Relaxed structures: LiInSn

In LiInSn, every Sn atom was replaced by Si or Ge. Each began in the structure of LiInSn, and the atoms and the lattice relaxed within its symmetry.

LiInSn (F-43m), relaxed in PBEsol (VASP):
{"group": "F-43m", "cell": {"a": 6.681}, "sites": [["In", "4a", 0, 0, 0], ["Li", "4b", 0, 0, 0.5], ["Sn", "4d", 0.25, 0.25, 0.75]]}

LiInSn (F-43m), relaxed in LDA (ABINIT):
{"group": "F-43m", "cell": {"a": 6.595}, "sites": [["In", "4a", 0, 0, 0], ["Li", "4b", 0, 0, 0.5], ["Sn", "4d", 0.25, 0.25, 0.75]]}

LiInSn (F-43m), relaxed in r2SCAN (GPAW):
{"group": "F-43m", "cell": {"a": 6.71}, "sites": [["In", "4a", 0, 0, 0], ["Li", "4b", 0, 0, 0.5], ["Sn", "4d", 0.25, 0.25, 0.75]]}

LiInGe (F-43m), held on the lattice of LiInSn, relaxed in PBEsol (VASP):
{"group": "F-43m", "cell": {"a": 6.681}, "sites": [["Ge", "4d", 0.25, 0.25, 0.75], ["In", "4a", 0, 0, 0], ["Li", "4b", 0, 0, 0.5]]}

LiInGe (F-43m), held on the lattice of LiInSn, relaxed in LDA (ABINIT):
{"group": "F-43m", "cell": {"a": 6.595}, "sites": [["Ge", "4d", 0.25, 0.25, 0.75], ["In", "4a", 0, 0, 0], ["Li", "4b", 0, 0, 0.5]]}

LiInGe (F-43m), held on the lattice of LiInSn, relaxed in r2SCAN (GPAW):
{"group": "F-43m", "cell": {"a": 6.71}, "sites": [["Ge", "4d", 0.25, 0.25, 0.75], ["In", "4a", 0, 0, 0], ["Li", "4b", 0, 0, 0.5]]}
